Orthorhombic KZnAuSe2 from first principles

This crystal was derived from KMgAuSe2 (P2/c) by replacing Mg by Zn.

Method
Structure relaxed by r2SCAN in our DFT code. Also run on that structure: G0W0@r2SCAN (VASP). Relaxed separately: PBEsol (our DFT code).

Computing times, on virtual CPUs of a shared AMD EPYC server
Method | k-points | One run
r2SCAN (our DFT code) | 4×5×4 | 55 s on 1 CPU
PBEsol (our DFT code) | 4×5×4 | 94 s on 1 CPU
MS1 (VASP) | 4×5×4 | not given
r2SCAN+D3(BJ) (our DFT code) | 4×5×4 | 34 s on 1 CPU
DD-r2SCANH (VASP) | 2×3×2 | not given
HSE06 (VASP) | 3×3×3 | not given
G0W0@r2SCAN (VASP) | 2×2×2 | not given
evGW@r2SCAN (VASP) | 2×2×2 | not given
One run is the wall time to compute the 10-atom cell from scratch, at fixed geometry with those k-points, plus any analysis of its bands, orbitals and charges, which differs between methods. One run of DD-r2SCANH (VASP) leaves out the run for its permittivity. Semilocal runs correct the energies, forces and stresses of HSE06 (VASP) for a coarse k-mesh, and a single run's time leaves them out.

The cell's proportions changed by 50% as it relaxed. The G0W0@r2SCAN gap is rough, as its basis and k-mesh aren't fully converged.

Structure
The crystal is orthorhombic (Cmme). Its primitive cell in extended XYZ format, in Å:
10
Lattice="7.3415 0 -0.4282 0 6.5949 0 -2.2056 0 5.6916" pbc="T T T"
Zn 3.119 0 1.209
Zn 2.017 0 4.055
K -0.551 1.665 1.423
K -1.654 4.93 4.269
Se 0.11 1.332 4.953
Se 5.026 5.262 0.311
Se 3.923 1.332 3.157
Se 1.213 5.262 2.107
Au 3.671 3.297 -0.214
Au 2.568 3.297 2.632

Zn has 4 Se at 2.49 Å.

Properties
Property | r2SCAN | G0W0@r2SCAN | PBEsol
Band gap (eV) | 1.69 | 2.38 | 1.05
Formation energy (eV/atom) | −0.817 | n/a | −0.649
Volume per atom (Å³) | 26.93 | n/a | 26.02
Mean static permittivity | 13.6 | n/a | n/a
Harmonic-mean electron mass (m_e) | 0.350 | n/a | 0.299
Harmonic-mean hole mass (m_e) | 0.38 | n/a | 0.29

In r2SCAN the gap is direct; the valence edge is mainly Au d, Se p and Au s; the conduction edge is mainly K s and Se s. evGW@r2SCAN tends to overestimate gaps. The self-consistent evGW@r2SCAN in the program VASP gives a band gap of 2.68 eV.

Stability
At 0 K, r2SCAN finds no imaginary vibration at the zone centre, though PBEsol finds almost no stiffness against one strain.